Relaxed structures: Pb4SSe2Te

Films of Pb4SSe2Te with (100) faces were cut to different thicknesses. Each has the bulk's composition, and bare surfaces. Indices refer to the conventional cell of the ordered crystal (C2/m). On the hexagonal axes of the simpler crystal in which S and Te aren't told apart, (100) is of the type {0001}. The in-plane lattice was held at the bulk's, and all atoms relaxed.

The (100) surface of Pb4SSe2Te (C2/m), 7.1 Å film, relaxed in PBEsol (Quantum ESPRESSO):
8
Lattice="4.3351 0 0 0 7.4887 0 0 0 19.7946" pbc="T T F"
Se 2.168 2.579 6.618
Pb 2.168 0.232 7.877
Pb 0 3.852 8.19
Te 0 1.231 9.897
S 2.168 4.975 9.897
Pb 0 6.098 11.604
Pb 2.168 2.229 11.918
Se 2.168 7.372 13.177

The (100) surface of Pb4SSe2Te (C2/m), 14.2 Å film, relaxed in PBEsol (Quantum ESPRESSO):
16
Lattice="4.3351 0 0 0 7.4887 0 0 0 26.8818" pbc="T T F"
Se 2.168 2.645 6.467
Pb 2.168 0.3 7.877
Pb 0 3.786 7.986
Te 0 1.25 9.782
S 2.168 4.921 10.041
Pb 0 5.986 11.534
Pb 2.168 2.748 11.81
Se 2.168 7.446 13.356
Se 0 3.735 13.525
Pb 0 0.944 15.072
Pb 2.168 5.195 15.348
S 0 6.26 16.84
Te 2.168 2.442 17.1
Pb 2.168 7.395 18.896
Pb 0 3.392 19.005
Se 0 1.048 20.415

The (100) surface of Pb4SSe2Te (C2/m), 21.3 Å film, relaxed in PBEsol (Quantum ESPRESSO):
24
Lattice="4.3351 0 0 0 7.4887 0 0 0 33.969" pbc="T T F"
Se 2.168 2.725 6.495
Pb 2.168 0.363 7.824
Pb 0 3.859 8.052
Te 0 1.262 9.767
S 2.168 4.901 10.076
Pb 0 6.062 11.582
Pb 2.168 2.728 11.777
Se 2.168 7.431 13.34
Se 0 3.735 13.55
Pb 0 1.075 15.108
Pb 2.168 5.129 15.27
Te 2.168 2.462 16.984
S 0 6.206 16.984
Pb 2.168 7.283 18.699
Pb 0 3.849 18.861
Se 0 1.189 20.419
Se 2.168 4.981 20.629
Pb 2.168 2.195 22.192
Pb 0 6.35 22.387
S 2.168 0.022 23.893
Te 0 3.662 24.202
Pb 0 1.064 25.917
Pb 2.168 4.56 26.144
Se 2.168 2.198 27.474
